Relaxed structures: TiO2

Films of TiO2 with (100) faces were cut to different thicknesses. Each has the bulk's composition, and bare surfaces. The in-plane lattice was held at the bulk's, and all atoms relaxed.

The (100) surface of TiO2 (Pnma), 4.7 Å film, relaxed in r2SCAN (VASP):
6
Lattice="2.9671 0 0 0 4.8802 0 0 0 17.1857" pbc="T T F"
O 0.742 3.892 6.547
Ti 2.225 4.369 7.525
O 0.742 0.732 8.299
O 2.225 3.173 8.887
Ti 0.742 1.929 9.661
O 2.225 1.452 10.638

The (100) surface of TiO2 (Pnma), 4.7 Å film, relaxed in PBEsol (VASP):
6
Lattice="2.9489 0 0 0 4.8966 0 0 0 17.1857" pbc="T T F"
O 0.737 3.929 6.54
Ti 2.212 4.382 7.531
O 0.737 0.712 8.323
O 2.212 3.161 8.863
Ti 0.737 1.934 9.654
O 2.212 1.481 10.646

The (100) surface of TiO2 (Pnma), 9.4 Å film, relaxed in r2SCAN (VASP):
12
Lattice="2.9671 0 0 0 4.8802 0 0 0 21.8798" pbc="T T F"
O 0.742 3.993 6.479
Ti 2.225 4.398 7.491
O 0.742 0.682 8.362
O 2.225 3.057 8.732
Ti 0.742 1.998 9.645
O 2.225 1.416 10.672
O 0.742 3.464 11.208
Ti 2.225 2.882 12.235
O 0.742 1.823 13.148
O 2.225 4.199 13.517
Ti 0.742 0.483 14.389
O 2.225 0.887 15.401

The (100) surface of TiO2 (Pnma), 9.4 Å film, relaxed in PBEsol (VASP):
12
Lattice="2.9489 0 0 0 4.8966 0 0 0 21.8798" pbc="T T F"
O 0.737 4.02 6.495
Ti 2.212 4.41 7.515
O 0.737 0.676 8.385
O 2.212 3.057 8.735
Ti 0.737 2 9.652
O 2.212 1.422 10.681
O 0.737 3.474 11.199
Ti 2.212 2.897 12.228
O 0.737 1.839 13.145
O 2.212 4.221 13.495
Ti 0.737 0.487 14.365
O 2.212 0.877 15.385

The (100) surface of TiO2 (Pnma), 14.1 Å film, relaxed in r2SCAN (VASP):
18
Lattice="2.9671 0 0 0 4.8802 0 0 0 26.5739" pbc="T T F"
O 0.742 3.994 6.463
Ti 2.225 4.395 7.477
O 0.742 0.676 8.351
O 2.225 3.049 8.714
Ti 0.742 1.998 9.631
O 2.225 1.409 10.661
O 0.742 3.444 11.183
Ti 2.225 2.846 12.214
O 0.742 1.823 13.135
O 2.225 4.263 13.439
Ti 0.742 0.406 14.36
O 2.225 1.004 15.391
O 0.742 3.849 15.913
Ti 2.225 4.438 16.943
O 0.742 0.609 17.86
O 2.225 3.116 18.222
Ti 0.742 1.955 19.097
O 2.225 1.554 20.111

The (100) surface of TiO2 (Pnma), 14.1 Å film, relaxed in PBEsol (VASP):
18
Lattice="2.9489 0 0 0 4.8966 0 0 0 26.5739" pbc="T T F"
O 0.737 4.021 6.492
Ti 2.212 4.409 7.513
O 0.737 0.671 8.387
O 2.212 3.052 8.73
Ti 0.737 2.002 9.65
O 2.212 1.415 10.68
O 0.737 3.455 11.19
Ti 2.212 2.859 12.221
O 0.737 1.829 13.138
O 2.212 4.277 13.436
Ti 0.737 0.41 14.353
O 2.212 1.007 15.384
O 0.737 3.864 15.893
Ti 2.212 4.45 16.923
O 0.737 0.603 17.844
O 2.212 3.12 18.187
Ti 0.737 1.96 19.061
O 2.212 1.573 20.082

The (100) surface of TiO2 (Pnma), 18.8 Å film, relaxed in r2SCAN (VASP):
24
Lattice="2.9671 0 0 0 4.8802 0 0 0 31.268" pbc="T T F"
O 0.742 3.998 6.451
Ti 2.225 4.403 7.462
O 0.742 0.687 8.333
O 2.225 3.06 8.703
Ti 0.742 2.007 9.616
O 2.225 1.412 10.644
O 0.742 3.444 11.171
Ti 2.225 2.839 12.2
O 0.742 1.817 13.119
O 2.225 4.259 13.426
Ti 0.742 0.396 14.345
O 2.225 1.011 15.376
O 0.742 3.87 15.892
Ti 2.225 4.485 16.923
O 0.742 0.621 17.842
O 2.225 3.063 18.149
Ti 0.742 2.041 19.068
O 2.225 1.436 20.097
O 0.742 3.469 20.624
Ti 2.225 2.873 21.652
O 0.742 1.82 22.565
O 2.225 4.193 22.935
Ti 0.742 0.477 23.806
O 2.225 0.882 24.817

The (100) surface of TiO2 (Pnma), 18.8 Å film, relaxed in PBEsol (VASP):
24
Lattice="2.9489 0 0 0 4.8966 0 0 0 31.268" pbc="T T F"
O 0.737 4.032 6.492
Ti 2.212 4.421 7.512
O 0.737 0.685 8.383
O 2.212 3.065 8.731
Ti 0.737 2.015 9.648
O 2.212 1.421 10.676
O 0.737 3.457 11.193
Ti 2.212 2.852 12.221
O 0.737 1.826 13.137
O 2.212 4.276 13.434
Ti 0.737 0.4 14.351
O 2.212 1.013 15.382
O 0.737 3.883 15.886
Ti 2.212 4.497 16.917
O 0.737 0.621 17.834
O 2.212 3.071 18.131
Ti 0.737 2.044 19.047
O 2.212 1.439 20.075
O 0.737 3.475 20.592
Ti 2.212 2.882 21.62
O 0.737 1.831 22.537
O 2.212 4.211 22.885
Ti 0.737 0.475 23.756
O 2.212 0.865 24.776
